Relaxed structures: Cd7SSe2Te4

In Cd7SSe2Te4, one Cd atom in 14 (site 4 of 7) was replaced by Mn, In or Hg. All runs used one cell of 28 atoms, in which the atoms and the lattice relaxed.

Cd7SSe2Te4 (Cm), relaxed in r2SCAN+rVV10:
{"group": "Cm", "cell": {"a": 31.912, "b": 4.46, "c": 6.264, "beta": 101.3}, "sites": [["Cd", "2a", 0.001, 0, 0.9862], ["Cd", "2a", 0.0696, 0.5, 0.5876], ["Cd", "2a", 0.151, 0, 0.1685], ["Cd", "2a", 0.2174, 0.5, 0.6793], ["Cd", "2a", 0.2795, 0, 0.2626], ["Cd", "2a", 0.3515, 0.5, 0.8712], ["Cd", "2a", 0.4299, 0, 0.449], ["S", "2a", 0.2175, 0, 0.4679], ["Se", "2a", 0.2805, 0.5, 0.0292], ["Se", "2a", 0.5, 0, 0.7544], ["Te", "2a", 0.0735, 0, 0.3218], ["Te", "2a", 0.1473, 0.5, 0.8934], ["Te", "2a", 0.3526, 0, 0.6008], ["Te", "2a", 0.4284, 0.5, 0.1782]]}

Mn substituting for Cd (site 4 of 7) in Cd7SSe2Te4 (Cm), 1 in 14, spin-polarized, relaxed in r2SCAN:
28
Lattice="-1.244 -4.471 6.1483 -1.244 4.4711 6.1484 -16.0202 2.2355 -0.0322" pbc="T T T"
Cd -11.378 2.227 1.022
Te -2.543 0 1.069
Te -14.061 2.239 1.947
Cd -2.786 2.232 2.756
S -9.647 2.304 2.918
Cd -14.525 0.001 3.577
Cd -14.456 4.47 3.621
Te -5.471 2.233 3.669
Cd -9.908 0 4.173
Se -0.945 -2.235 4.631
Se -16.926 4.471 4.6
Cd -5.842 0.002 5.343
Cd -5.896 4.47 5.332
Te -12.422 0 5.474
Te -12.298 4.471 5.461
Cd -17.207 2.237 6.035
Se -8.31 0 6.317
Se -8.395 4.471 6.256
Te -3.754 0 7.236
Cd -12.617 2.244 7.17
Cd -8.671 2.243 7.748
Cd -8.665 -2.243 7.753
Te -15.294 2.232 8.102
Cd -4.057 2.24 8.897
S -10.892 2.166 9.068
Te -6.731 2.238 9.819
Mn -11.099 -0.001 10.276
Cd -18.472 2.234 12.181

Mn substituting for Cd (site 4 of 7) in Cd7SSe2Te4 (Cm), 1 in 14, spin-polarized, relaxed in PBEsol:
28
Lattice="-1.231 -4.4231 6.0857 -1.2309 4.4232 6.0858 -15.8407 2.2115 -0.0294" pbc="T T T"
Cd -11.24 2.2 1.015
Te -2.527 0 1.05
Te -13.896 2.214 1.928
Cd -2.751 2.206 2.728
S -9.543 2.293 2.908
Cd -14.365 0.001 3.541
Te -5.409 2.209 3.631
Cd -14.274 4.422 3.591
Cd -9.803 0 4.13
Se -0.94 -2.211 4.586
Se -16.725 4.423 4.555
Cd -5.778 0.003 5.29
Cd -5.853 4.421 5.274
Te -12.288 0 5.421
Te -12.123 4.423 5.399
Cd -17.01 2.215 5.98
Se -8.335 4.424 6.178
Se -8.222 0 6.256
Cd -12.463 2.223 7.1
Te -3.712 0 7.162
Cd -8.576 -2.22 7.678
Cd -8.585 2.221 7.672
Te -15.112 2.209 8.022
Cd -4.018 2.218 8.804
S -10.775 2.129 8.996
Te -6.663 2.215 9.719
Mn -10.971 -0.001 10.153
Cd -18.271 2.208 12.063

Mn substituting for Cd (site 4 of 7) in Cd7SSe2Te4 (Cm), 1 in 14, spin-polarized, relaxed in r2SCAN+rVV10:
28
Lattice="-1.235 -4.4466 6.1046 -1.2349 4.4467 6.1047 -15.9352 2.2232 -0.0384" pbc="T T T"
Cd -11.314 2.215 1.012
Te -2.53 0 1.059
Te -13.982 2.227 1.927
Cd -2.773 2.219 2.741
S -9.592 2.292 2.897
Cd -14.448 0.001 3.55
Te -5.444 2.221 3.639
Cd -14.376 4.445 3.596
Cd -9.852 0 4.128
Se -0.941 -2.222 4.6
Se -16.833 4.446 4.562
Cd -5.811 0.002 5.309
Cd -5.866 4.445 5.297
Te -12.351 0 5.428
Te -12.222 4.447 5.416
Cd -17.111 2.225 5.987
Se -8.355 4.447 6.206
Se -8.269 0 6.267
Cd -12.544 2.232 7.116
Te -3.73 0 7.184
Cd -8.616 -2.231 7.688
Cd -8.623 2.231 7.683
Te -15.205 2.219 8.039
Cd -4.038 2.228 8.838
S -10.828 2.154 9.004
Te -6.697 2.226 9.746
Mn -11.034 -0.001 10.189
Cd -18.369 2.221 12.089

In substituting for Cd (site 4 of 7) in Cd7SSe2Te4 (Cm), 1 in 14, relaxed in r2SCAN:
28
Lattice="-1.2479 -4.5309 6.1851 -1.2484 4.5384 6.1905 -16.0276 2.2682 -0.0217" pbc="T T T"
Cd -11.427 2.256 1.016
Te -2.52 0.002 1.116
Te -14.096 2.256 1.985
S -9.639 2.174 2.847
Cd -2.793 2.268 2.77
Cd -14.529 0.003 3.63
Cd -14.545 4.535 3.578
Te -5.461 2.264 3.734
Cd -9.909 0 4.213
Se -16.972 0.007 4.667
Se -16.97 4.54 4.658
Cd -5.851 0.006 5.391
Cd -5.821 4.538 5.364
Te -12.433 0.003 5.545
Te -12.445 4.541 5.504
Cd -17.241 2.277 6.075
Se -8.317 0.006 6.388
Se -8.297 4.541 6.364
Cd -12.674 2.281 7.202
Te -3.771 0.009 7.308
Cd -8.615 -2.266 7.812
Cd -8.616 2.274 7.817
Te -15.343 2.288 8.174
Cd -4.037 2.275 8.962
S -10.89 2.361 9.041
Te -6.708 2.286 9.924
In -11.113 0 10.295
Cd -18.487 2.271 12.26

In substituting for Cd (site 4 of 7) in Cd7SSe2Te4 (Cm), 1 in 14, relaxed in PBEsol:
28
Lattice="-1.2392 -4.4838 6.1337 -1.2396 4.4916 6.1393 -15.8749 2.2446 -0.0132" pbc="T T T"
Cd -11.317 2.244 1.016
Te -2.499 0.003 1.106
Te -13.959 2.235 1.975
Cd -2.766 2.245 2.746
S -9.546 2.165 2.831
Cd -14.394 0.002 3.6
Cd -14.413 4.488 3.554
Te -5.406 2.241 3.704
Cd -9.818 0 4.175
Se -16.811 0.006 4.636
Se -0.937 2.249 4.644
Cd -5.793 0.005 5.344
Cd -5.768 4.491 5.318
Te -12.317 0.003 5.495
Te -12.349 4.495 5.478
Cd -17.079 2.252 6.035
Se -8.239 0.006 6.33
Se -8.219 4.494 6.322
Cd -12.554 2.247 7.15
Te -3.739 0.007 7.246
Cd -8.533 -2.236 7.752
Cd -8.534 2.245 7.757
Te -15.197 2.262 8.113
Cd -4.001 2.251 8.884
S -10.788 2.324 8.973
Te -6.643 2.262 9.842
In -11.033 0 10.233
Cd -18.319 2.249 12.171

In substituting for Cd (site 4 of 7) in Cd7SSe2Te4 (Cm), 1 in 14, relaxed in r2SCAN+rVV10:
28
Lattice="-1.2386 -4.5105 6.1389 -1.2391 4.5187 6.1448 -15.9347 2.2582 -0.0268" pbc="T T T"
Cd -11.358 2.241 1.006
Te -2.507 0.002 1.106
Te -14.012 2.243 1.966
S -9.579 2.161 2.829
Cd -2.776 2.257 2.751
Cd -14.455 4.515 3.546
Cd -14.446 0.003 3.604
Te -5.43 2.251 3.703
Cd -9.851 0 4.181
Se -16.867 4.52 4.619
Se -0.94 -2.251 4.66
Cd -5.79 4.518 5.321
Cd -5.818 0.007 5.355
Te -12.36 0.004 5.506
Te -12.361 4.521 5.454
Cd -17.136 2.269 6.024
Se -8.271 0.006 6.344
Se -8.258 4.521 6.306
Cd -12.594 2.275 7.146
Te -3.745 0.01 7.256
Cd -8.562 -2.259 7.744
Cd -8.564 2.269 7.75
Te -15.249 2.282 8.11
Cd -4.014 2.267 8.898
S -10.821 2.354 8.978
Te -6.671 2.279 9.848
In -11.042 0 10.194
Cd -18.375 2.26 12.162

Hg substituting for Cd (site 4 of 7) in Cd7SSe2Te4 (Cm), 1 in 14, relaxed in r2SCAN:
28
Lattice="-1.2465 -4.4892 6.1843 -1.2465 4.4892 6.1843 -16.048 2.2446 -0.0312" pbc="T T T"
Cd -11.407 2.261 1.026
Te -2.515 0 1.096
Te -14.091 2.24 1.957
Cd -2.806 2.244 2.763
S -9.647 2.234 2.866
Cd -14.539 0 3.604
Cd -14.558 4.489 3.577
Te -5.473 2.245 3.71
Cd -9.906 0 4.187
Se -16.983 0 4.63
Se -0.942 2.245 4.659
Cd -5.847 0 5.372
Cd -5.848 4.49 5.371
Te -12.429 0 5.499
Te -12.48 4.489 5.518
Cd -17.248 2.245 6.062
Se -8.316 0 6.351
Se -8.306 4.489 6.371
Cd -12.653 2.228 7.211
Te -3.763 0 7.28
Cd -8.644 -2.237 7.804
Cd -8.642 2.237 7.805
Te -15.338 2.249 8.141
Cd -4.046 2.245 8.949
S -10.892 2.255 9.05
Te -6.715 2.244 9.894
Hg -11.223 0 10.415
Cd -18.494 2.245 12.246

Hg substituting for Cd (site 4 of 7) in Cd7SSe2Te4 (Cm), 1 in 14, relaxed in PBEsol:
28
Lattice="-1.2353 -4.4436 6.129 -1.2353 4.4437 6.129 -15.8869 2.2219 -0.0276" pbc="T T T"
Cd -11.291 2.236 1.017
Te -2.491 0 1.087
Te -13.946 2.218 1.944
Cd -2.779 2.222 2.738
S -9.551 2.215 2.844
Cd -14.395 0 3.573
Cd -14.413 4.444 3.55
Te -5.417 2.222 3.678
Cd -9.813 0 4.147
Se -16.814 0 4.594
Se -0.936 2.222 4.62
Cd -5.791 0 5.324
Cd -5.789 4.444 5.325
Te -12.309 0 5.451
Te -12.356 4.444 5.47
Cd -17.076 2.221 6.016
Se -8.238 0 6.294
Se -8.226 4.444 6.313
Cd -12.526 2.208 7.146
Te -3.729 0 7.215
Cd -8.557 -2.215 7.737
Cd -8.555 2.216 7.738
Te -15.182 2.226 8.073
Cd -4.008 2.222 8.869
S -10.785 2.229 8.973
Te -6.648 2.221 9.807
Hg -11.108 0 10.314
Cd -18.309 2.222 12.145

Hg substituting for Cd (site 4 of 7) in Cd7SSe2Te4 (Cm), 1 in 14, relaxed in r2SCAN+rVV10:
28
Lattice="-1.2386 -4.4634 6.1432 -1.2385 4.4634 6.1432 -15.9585 2.2317 -0.0338" pbc="T T T"
Cd -11.341 2.248 1.019
Te -2.501 0 1.089
Te -14.009 2.228 1.943
Cd -2.795 2.231 2.749
S -9.588 2.223 2.848
Cd -14.459 0 3.581
Cd -14.478 4.464 3.557
Te -5.447 2.233 3.684
Cd -9.848 0 4.15
Se -16.889 0 4.599
Se -0.938 2.232 4.631
Cd -5.814 0 5.34
Cd -5.82 4.464 5.34
Te -12.355 0 5.458
Te -12.406 4.463 5.479
Cd -17.148 2.232 6.021
Se -8.273 0 6.306
Se -8.268 4.463 6.323
Te -3.739 0 7.233
Cd -12.578 2.215 7.162
Cd -8.592 -2.225 7.743
Cd -8.59 2.225 7.744
Te -15.246 2.236 8.086
Cd -4.026 2.232 8.894
S -10.825 2.24 8.992
Te -6.681 2.231 9.827
Hg -11.159 0 10.326
Cd -18.387 2.232 12.164
